Relaxed structures: TaP

The amount of Nb in TaP was varied, by putting it in place of one Ta atom in cells of 36, 20 and 8 atoms. In each cell the atoms and the lattice relaxed.

TaP (I41md), relaxed in BEEF-vdW (VASP):
{"group": "I4_1md", "cell": {"a": 3.335, "c": 11.411}, "sites": [["P", "4a", 0, 0, 0.8335], ["Ta", "4a", 0, 0, 0.2505]]}

TaP (I41md), relaxed in WC (ABINIT):
{"group": "I4_1md", "cell": {"a": 3.315, "c": 11.321}, "sites": [["P", "4a", 0, 0, 0.8334], ["Ta", "4a", 0, 0, 0.2506]]}

Nb substituting for Ta in TaP (I41md), 5.56% Nb, relaxed in r2SCAN (VASP):
{"group": "Imm2", "cell": {"a": 9.96, "b": 9.963, "c": 11.451}, "sites": [["Nb", "2b", 0, 0.5, 0.8335], ["P", "2a", 0, 0, 0.1672], ["P", "2b", 0, 0.5, 0.4168], ["P", "4c", 0.1668, 0.5, 0.6667], ["P", "4c", 0.1668, 0, 0.9171], ["P", "4d", 0, 0.1666, 0.417], ["P", "4d", 0, 0.3335, 0.1669], ["P", "8e", 0.1665, 0.1668, 0.6671], ["P", "8e", 0.1667, 0.3332, 0.9171], ["Ta", "2a", 0, 0, 0.5836], ["Ta", "4c", 0.1669, 0, 0.3336], ["Ta", "4c", 0.1671, 0.5, 0.0837], ["Ta", "4d", 0, 0.1663, 0.8339], ["Ta", "4d", 0, 0.3335, 0.5835], ["Ta", "8e", 0.1666, 0.3333, 0.3336], ["Ta", "8e", 0.1666, 0.1666, 0.0837]]}

Nb substituting for Ta in TaP (I41md), 5.56% Nb, relaxed in PBEsol (GPAW):
{"group": "Imm2", "cell": {"a": 9.926, "b": 9.931, "c": 11.336}, "sites": [["Nb", "2b", 0, 0.5, 0.8338], ["P", "2a", 0, 0, 0.1669], ["P", "2b", 0, 0.5, 0.4166], ["P", "4c", 0.1666, 0.5, 0.6667], ["P", "4c", 0.1668, 0, 0.9169], ["P", "4d", 0, 0.1666, 0.4168], ["P", "4d", 0, 0.3334, 0.1667], ["P", "8e", 0.1664, 0.3334, 0.9168], ["P", "8e", 0.1665, 0.1668, 0.6669], ["Ta", "2a", 0, 0, 0.5838], ["Ta", "4c", 0.1669, 0, 0.3339], ["Ta", "4c", 0.167, 0.5, 0.0838], ["Ta", "4d", 0, 0.1663, 0.8341], ["Ta", "4d", 0, 0.3335, 0.5837], ["Ta", "8e", 0.1667, 0.3332, 0.3338], ["Ta", "8e", 0.1667, 0.1666, 0.0839]]}

Nb substituting for Ta in TaP (I41md), 5.56% Nb, relaxed in BEEF-vdW (VASP):
{"group": "Imm2", "cell": {"a": 9.994, "b": 9.997, "c": 11.448}, "sites": [["Nb", "2b", 0, 0.5, 0.8337], ["P", "2a", 0, 0, 0.1671], ["P", "2b", 0, 0.5, 0.4167], ["P", "4c", 0.1667, 0.5, 0.6667], ["P", "4c", 0.1668, 0, 0.917], ["P", "4d", 0, 0.1666, 0.4169], ["P", "4d", 0, 0.3335, 0.1668], ["P", "8e", 0.1665, 0.3333, 0.9169], ["P", "8e", 0.1665, 0.1668, 0.667], ["Ta", "2a", 0, 0, 0.5838], ["Ta", "4c", 0.1669, 0, 0.3338], ["Ta", "4c", 0.167, 0.5, 0.0838], ["Ta", "4d", 0, 0.1663, 0.834], ["Ta", "4d", 0, 0.3335, 0.5836], ["Ta", "8e", 0.1666, 0.3333, 0.3337], ["Ta", "8e", 0.1666, 0.1666, 0.0838]]}

Nb substituting for Ta in TaP (I41md), 5.56% Nb, relaxed in HSE06 (VASP):
{"group": "Imm2", "cell": {"a": 9.933, "b": 9.938, "c": 11.316}, "sites": [["Nb", "2b", 0, 0.5, 0.8337], ["P", "2a", 0, 0, 0.167], ["P", "2b", 0, 0.5, 0.4167], ["P", "4c", 0.1667, 0.5, 0.6668], ["P", "4c", 0.1668, 0, 0.917], ["P", "4d", 0, 0.1666, 0.4168], ["P", "4d", 0, 0.3334, 0.1668], ["P", "8e", 0.1665, 0.3333, 0.9169], ["P", "8e", 0.1666, 0.1668, 0.6669], ["Ta", "2a", 0, 0, 0.5838], ["Ta", "4c", 0.1669, 0, 0.3338], ["Ta", "4c", 0.1669, 0.5, 0.0838], ["Ta", "4d", 0, 0.1663, 0.834], ["Ta", "4d", 0, 0.3335, 0.5837], ["Ta", "8e", 0.1667, 0.3332, 0.3337], ["Ta", "8e", 0.1667, 0.1666, 0.0838]]}

Nb substituting for Ta in TaP (I41md), 10% Nb, relaxed in r2SCAN (VASP):
20
Lattice="-6.6571 3.3233 0 -3.3286 -6.6466 0 1.6643 -4.9849 5.7014" pbc="T T T"
P -3.328 -6.645 1.9
P -6.657 -3.324 1.897
P -3.329 -3.323 1.897
P -6.657 -0.002 1.9
P -3.329 0 1.895
Ta -8.324 -4.986 2.847
Ta -4.993 -4.987 2.847
Ta -1.664 -4.985 2.846
Ta -4.992 -1.66 2.847
Ta -1.662 -1.661 2.847
P -6.655 -8.307 4.748
P -3.329 -8.308 4.748
P -6.659 -4.986 4.748
P -3.327 -4.984 4.747
P -0.001 -4.986 4.747
Ta -1.664 -9.972 5.697
Ta -4.993 -6.645 5.697
Ta -1.667 -6.647 5.695
Nb -4.993 -3.323 5.698
Ta -1.661 -3.323 5.695

Nb substituting for Ta in TaP (I41md), 10% Nb, relaxed in PBEsol (GPAW):
20
Lattice="-6.6329 3.3111 0 -3.3164 -6.6223 0 1.6582 -4.9667 5.647" pbc="T T T"
P -3.316 -6.622 1.883
P -6.633 -3.311 1.881
P -3.317 -3.311 1.881
P -6.633 0 1.883
P -3.316 0 1.88
Ta -8.293 -4.967 2.818
Ta -4.975 -4.969 2.817
Ta -1.658 -4.967 2.817
Ta -4.974 -1.654 2.817
Ta -1.657 -1.655 2.818
P -6.633 -8.28 4.706
P -3.316 -8.278 4.705
P -6.633 -4.965 4.706
P -3.317 -4.964 4.705
P 0.001 -4.97 4.705
Ta -1.658 -9.935 5.639
Ta -4.975 -6.621 5.639
Ta -1.662 -6.622 5.638
Nb -4.975 -3.311 5.642
Ta -1.654 -3.311 5.638

Nb substituting for Ta in TaP (I41md), 10% Nb, relaxed in BEEF-vdW (VASP):
20
Lattice="-6.6796 3.3341 0 -3.3398 -6.6682 0 1.6699 -5.0012 5.7002" pbc="T T T"
P -3.34 -6.667 1.9
P -6.679 -3.334 1.898
P -3.34 -3.334 1.898
P -6.68 -0.001 1.9
P -3.34 0 1.897
Ta -8.352 -5.002 2.845
Ta -5.01 -5.003 2.845
Ta -1.67 -5.001 2.844
Ta -5.009 -1.665 2.845
Ta -1.668 -1.667 2.845
P -6.679 -8.336 4.749
P -3.34 -8.335 4.748
P -6.68 -5.001 4.749
P -3.339 -4.999 4.748
P 0 -5.003 4.748
Ta -1.67 -10.004 5.694
Ta -5.01 -6.666 5.694
Ta -1.673 -6.669 5.692
Nb -5.01 -3.334 5.696
Ta -1.666 -3.334 5.692

Nb substituting for Ta in TaP (I41md), 10% Nb, relaxed in HSE06 (VASP):
20
Lattice="-6.628 3.3082 0 -3.314 -6.6164 0 1.657 -4.9623 5.6623" pbc="T T T"
P -3.314 -6.616 1.886
P -6.628 -3.309 1.885
P -3.314 -3.308 1.885
P -6.628 0 1.886
P -3.314 0 1.884
Ta -8.287 -4.963 2.827
Ta -4.971 -4.964 2.826
Ta -1.657 -4.962 2.826
Ta -4.971 -1.652 2.826
Ta -1.655 -1.654 2.827
P -6.628 -8.272 4.717
P -3.314 -8.271 4.716
P -6.628 -4.961 4.717
P -3.314 -4.96 4.716
P 0 -4.965 4.716
Ta -1.657 -9.926 5.657
Ta -4.971 -6.615 5.657
Ta -1.66 -6.617 5.655
Nb -4.971 -3.308 5.658
Ta -1.654 -3.308 5.655

Nb substituting for Ta in TaP (I41md), 25% Nb, relaxed in r2SCAN (VASP):
8
Lattice="-3.3324 3.327 0 -3.3312 -3.3258 0 -1.6656 -1.6629 5.6987" pbc="T T T"
P -3.328 -3.321 1.898
P -3.335 -0.004 1.898
Ta -5 -1.667 2.845
Ta -1.663 -1.659 2.845
P -6.663 -1.662 4.745
P -3.331 -1.663 4.745
Ta -4.997 -3.326 5.69
Nb -4.998 0.001 5.697

Nb substituting for Ta in TaP (I41md), 25% Nb, relaxed in PBEsol (GPAW):
8
Lattice="-3.3204 3.3137 0 -3.3192 -3.3125 0 -1.6596 -1.6562 5.6381" pbc="T T T"
P -6.637 0.003 1.879
P -3.323 -0.001 1.879
Ta -4.981 -1.659 2.812
Ta -1.658 -1.653 2.812
P -6.639 -1.655 4.699
P -3.32 -1.656 4.699
Ta -4.979 -3.312 5.627
Nb -4.98 0.001 5.632

Nb substituting for Ta in TaP (I41md), 25% Nb, relaxed in BEEF-vdW (VASP):
8
Lattice="-3.3437 3.3374 0 -3.3425 -3.3362 0 -1.6713 -1.6681 5.6945" pbc="T T T"
P -3.34 -3.333 1.898
P -3.346 -0.003 1.898
Ta -5.017 -1.671 2.841
Ta -1.669 -1.664 2.841
P -6.686 -1.667 4.744
P -3.343 -1.668 4.744
Ta -5.014 -3.336 5.684
Nb -5.015 0.001 5.691

Nb substituting for Ta in TaP (I41md), 25% Nb, relaxed in HSE06 (VASP):
8
Lattice="-3.3149 3.3097 0 -3.3148 -3.3096 0 -1.6574 -1.6548 5.6629" pbc="T T T"
P -6.627 0.002 1.886
P -3.318 -0.002 1.886
Ta -4.974 -1.659 2.826
Ta -1.656 -1.651 2.826
P -6.63 -1.655 4.718
P -3.315 -1.655 4.718
Ta -4.972 -3.31 5.652
Nb -4.972 0 5.66
